Lu4PAsSb2 (P2/m)

This crystal was modelled from Sc4PAsSb2 (P2/m) by replacing Sc by Lu.

Structure relaxed by r2SCAN in the program VASP. Relaxed separately: PBEsol (VASP) and the machine-learned potential PET-OMAD-S.

Computing times, on virtual CPUs of a shared Intel Xeon server
Method | k-points | One run
r2SCAN (VASP) | 6×10×6 | not given
r2SCAN (GPAW) | 6×10×6 | 12 min on 8 CPUs
PBEsol (VASP) | 6×10×6 | not given
r2SCAN-L (VASP) | 6×10×6 | not given
HSE06 (VASP) | 6×8×6 | not given
PET-OMAD-S | n/a | under 1 s on 1 CPU
One run is the wall time to compute the 8-atom cell from scratch, at fixed geometry with those k-points, plus any analysis of its bands, orbitals and charges, which differs between methods. HSE06 (VASP) takes its exact exchange from every second k-point along each axis.

The formation energy's elemental references include orthorhombic P. The density of states is a broadened average over interpolated bands, and can be 20% or more from the value at the Fermi level itself.

Formation energy (eV/atom): r2SCAN gives −1.447, PBEsol gives −1.245, PET-OMAD-S gives −1.106
Volume per atom (Å³): r2SCAN gives 24.92, PBEsol gives 23.94, PET-OMAD-S gives 24.11
Bulk modulus (GPa): PET-OMAD-S gives 60
Density of states at E_F (states/eV per atom): r2SCAN gives 0.12, PBEsol gives 0.17

It has no band gap in r2SCAN, and the states at the Fermi level are mainly Lu d and Sb p. It has none in HSE06 either.

At 0 K, PET-OMAD-S finds no imaginary vibration in a supercell of 32 atoms.

{"space_group": "P2/m (No. 10)", "abc_angstrom": [7.114, 4.11, 7.22], "angles": [90, 109.2, 90], "sites": [["P", "1g", 0.5, 0, 0.5], ["Lu", "2m", 0.2465, 0, 0.7292], ["Lu", "2n", 0.2608, 0.5, 0.2724], ["As", "1f", 0, 0.5, 0.5], ["Sb", "1a", 0, 0, 0], ["Sb", "1e", 0.5, 0.5, 0]]}